Relaxed structures: Mg2Cu3Zn

One point defect at a time was put into Mg2Cu3Zn: Zn-on-Mg antisite; Zn-on-Cu antisite; Mg-on-Zn antisite. The perfect cell has 36 atoms. Its lattice was held, and the atoms relaxed.

Mg2Cu3Zn (P63/mmc), relaxed in r2SCAN:
{"group": "P6_3/mmc", "cell": {"a": 4.999, "c": 7.967}, "sites": [["Cu", "6h", 0.1706, 0.3413, 0.25], ["Mg", "4f", "1/3", "2/3", 0.5644], ["Zn", "2a", 0, 0, 0]]}

Mg2Cu3Zn (P63/mmc), relaxed in PBEsol:
{"group": "P6_3/mmc", "cell": {"a": 4.981, "c": 7.94}, "sites": [["Cu", "6h", 0.1706, 0.3411, 0.75], ["Mg", "4f", "1/3", "2/3", 0.0644], ["Zn", "2a", 0, 0, 0]]}

Mg2Cu3Zn (P63/mmc), relaxed in r2SCAN+D4:
{"group": "P6_3/mmc", "cell": {"a": 4.979, "c": 7.94}, "sites": [["Cu", "6h", 0.1707, 0.3413, 0.25], ["Mg", "4f", "1/3", "2/3", 0.5645], ["Zn", "2a", 0, 0, 0]]}

A neutral Zn-on-Mg antisite in Mg2Cu3Zn (P63/mmc), 36-atom cell, relaxed in r2SCAN:
{"group": "P31m", "cell": {"a": 8.658, "c": 7.967}, "sites": [["Cu", "3c", 0, 0.162, 0.7515], ["Cu", "3c", 0, 0.5038, 0.2496], ["Cu", "6d", 0.1621, 0.83, 0.2494], ["Cu", "6d", 0.1706, 0.5037, 0.7505], ["Mg", "1a", 0, 0, 0.4247], ["Mg", "2b", "1/3", "2/3", 0.0637], ["Mg", "2b", "1/3", "2/3", 0.4348], ["Mg", "3c", 0, 0.6672, 0.565], ["Mg", "3c", 0, 0.6722, 0.9385], ["Zn", "1a", 0, 0, 0.0618], ["Zn", "3c", 0, 0.3323, 0.5004], ["Zn", "3c", 0, 0.3323, 0.0004]]}

A neutral Zn-on-Mg antisite in Mg2Cu3Zn (P63/mmc), 36-atom cell, relaxed in PBEsol:
{"group": "P31m", "cell": {"a": 8.628, "c": 7.94}, "sites": [["Cu", "3c", 0, 0.1621, 0.7515], ["Cu", "3c", 0, 0.5038, 0.2497], ["Cu", "6d", 0.1622, 0.8301, 0.2494], ["Cu", "6d", 0.1705, 0.5037, 0.7505], ["Mg", "1a", 0, 0, 0.4246], ["Mg", "2b", "1/3", "2/3", 0.0637], ["Mg", "2b", "1/3", "2/3", 0.4349], ["Mg", "3c", 0, 0.6672, 0.565], ["Mg", "3c", 0, 0.6723, 0.9386], ["Zn", "1a", 0, 0, 0.0616], ["Zn", "3c", 0, 0.3323, 0.0005], ["Zn", "3c", 0, 0.3323, 0.5004]]}

A neutral Zn-on-Mg antisite in Mg2Cu3Zn (P63/mmc), 36-atom cell, relaxed in r2SCAN+D4:
{"group": "P31m", "cell": {"a": 8.623, "c": 7.94}, "sites": [["Cu", "3c", 0, 0.162, 0.7515], ["Cu", "3c", 0, 0.5038, 0.2496], ["Cu", "6d", 0.1621, 0.8299, 0.2494], ["Cu", "6d", 0.1706, 0.5038, 0.7505], ["Mg", "1a", 0, 0, 0.4249], ["Mg", "2b", "1/3", "2/3", 0.0639], ["Mg", "2b", "1/3", "2/3", 0.4347], ["Mg", "3c", 0, 0.6671, 0.5651], ["Mg", "3c", 0, 0.6721, 0.9384], ["Zn", "1a", 0, 0, 0.0622], ["Zn", "3c", 0, 0.3323, 0.0004], ["Zn", "3c", 0, 0.3323, 0.5004]]}

A neutral Zn-on-Cu antisite in Mg2Cu3Zn (P63/mmc), 36-atom cell, relaxed in r2SCAN:
{"group": "Amm2", "cell": {"a": 7.967, "b": 14.997, "c": 8.658}, "sites": [["Cu", "2b", 0.5, 0, 0.5056], ["Cu", "4d", 0, 0.0816, 0.9174], ["Cu", "4d", 0, 0.0856, 0.4181], ["Cu", "4d", 0, 0.1664, 0.6624], ["Cu", "4d", 0, 0.2481, 0.4187], ["Cu", "4e", 0.5, 0.0813, 0.7485], ["Cu", "4e", 0.5, 0.0855, 0.2476], ["Cu", "4e", 0.5, 0.1669, 0.0041], ["Cu", "4e", 0.5, 0.2483, 0.2479], ["Mg", "4c", 0.1854, 0, 0.6667], ["Mg", "4c", 0.3167, 0, 0.9986], ["Mg", "8f", 0.1874, 0.1687, 0.1666], ["Mg", "8f", 0.3141, 0.1663, 0.4998], ["Zn", "2a", 0, 0, 0.1613], ["Zn", "4c", 0.2529, 0, 0.3366], ["Zn", "8f", 0.25, 0.1665, 0.8336]]}

A neutral Zn-on-Cu antisite in Mg2Cu3Zn (P63/mmc), 36-atom cell, relaxed in PBEsol:
{"group": "Amm2", "cell": {"a": 7.94, "b": 14.944, "c": 8.628}, "sites": [["Cu", "2a", 0, 0, 0.1612], ["Cu", "4d", 0, 0.0814, 0.9181], ["Cu", "4d", 0, 0.0854, 0.4191], ["Cu", "4d", 0, 0.167, 0.6627], ["Cu", "4d", 0, 0.2483, 0.4187], ["Cu", "4e", 0.5, 0.0816, 0.7493], ["Cu", "4e", 0.5, 0.0855, 0.2486], ["Cu", "4e", 0.5, 0.1664, 0.0041], ["Cu", "4e", 0.5, 0.2481, 0.248], ["Mg", "4c", 0.1832, 0, 0.6681], ["Mg", "4c", 0.3146, 0, 0.9999], ["Mg", "8f", 0.1859, 0.1663, 0.1669], ["Mg", "8f", 0.3125, 0.1687, 0.5], ["Zn", "2b", 0.5, 0, 0.5052], ["Zn", "4c", 0.2472, 0, 0.3302], ["Zn", "8f", 0.25, 0.1665, 0.8331]]}

A neutral Zn-on-Cu antisite in Mg2Cu3Zn (P63/mmc), 36-atom cell, relaxed in r2SCAN+D4:
{"group": "Amm2", "cell": {"a": 7.94, "b": 14.936, "c": 8.623}, "sites": [["Cu", "2b", 0.5, 0, 0.5056], ["Cu", "4d", 0, 0.0816, 0.9175], ["Cu", "4d", 0, 0.0856, 0.418], ["Cu", "4d", 0, 0.1664, 0.6624], ["Cu", "4d", 0, 0.2481, 0.4187], ["Cu", "4e", 0.5, 0.0813, 0.7485], ["Cu", "4e", 0.5, 0.0855, 0.2476], ["Cu", "4e", 0.5, 0.1669, 0.0041], ["Cu", "4e", 0.5, 0.2483, 0.2479], ["Mg", "4c", 0.1852, 0, 0.6667], ["Mg", "4c", 0.3167, 0, 0.9987], ["Mg", "8f", 0.1872, 0.1686, 0.1666], ["Mg", "8f", 0.3142, 0.1663, 0.4998], ["Zn", "2a", 0, 0, 0.1613], ["Zn", "4c", 0.2528, 0, 0.3365], ["Zn", "8f", 0.25, 0.1665, 0.8336]]}

A neutral Mg-on-Zn antisite in Mg2Cu3Zn (P63/mmc), 36-atom cell, relaxed in r2SCAN:
{"group": "P-31m", "cell": {"a": 8.658, "c": 7.967}, "sites": [["Cu", "6k", 0, 0.1729, 0.2568], ["Cu", "12l", 0.1628, 0.4964, 0.2499], ["Mg", "1a", 0, 0, 0], ["Mg", "6k", 0, 0.3342, 0.5653], ["Mg", "6k", 0, 0.3374, 0.9345], ["Zn", "1b", 0, 0, 0.5], ["Zn", "2c", "1/3", "2/3", 0], ["Zn", "2d", "1/3", "2/3", 0.5]]}

A neutral Mg-on-Zn antisite in Mg2Cu3Zn (P63/mmc), 36-atom cell, relaxed in PBEsol:
{"group": "P-31m", "cell": {"a": 8.628, "c": 7.94}, "sites": [["Cu", "6k", 0, 0.1728, 0.2569], ["Cu", "12l", 0.1628, 0.4965, 0.2499], ["Mg", "1a", 0, 0, 0], ["Mg", "6k", 0, 0.3342, 0.5652], ["Mg", "6k", 0, 0.3376, 0.9344], ["Zn", "1b", 0, 0, 0.5], ["Zn", "2c", "1/3", "2/3", 0], ["Zn", "2d", "1/3", "2/3", 0.5]]}

A neutral Mg-on-Zn antisite in Mg2Cu3Zn (P63/mmc), 36-atom cell, relaxed in r2SCAN+D4:
{"group": "P-31m", "cell": {"a": 8.623, "c": 7.94}, "sites": [["Cu", "6k", 0, 0.1729, 0.2566], ["Cu", "12l", 0.1627, 0.4963, 0.2499], ["Mg", "1a", 0, 0, 0], ["Mg", "6k", 0, 0.3342, 0.5654], ["Mg", "6k", 0, 0.3374, 0.9344], ["Zn", "1b", 0, 0, 0.5], ["Zn", "2c", "1/3", "2/3", 0], ["Zn", "2d", "1/3", "2/3", 0.5]]}
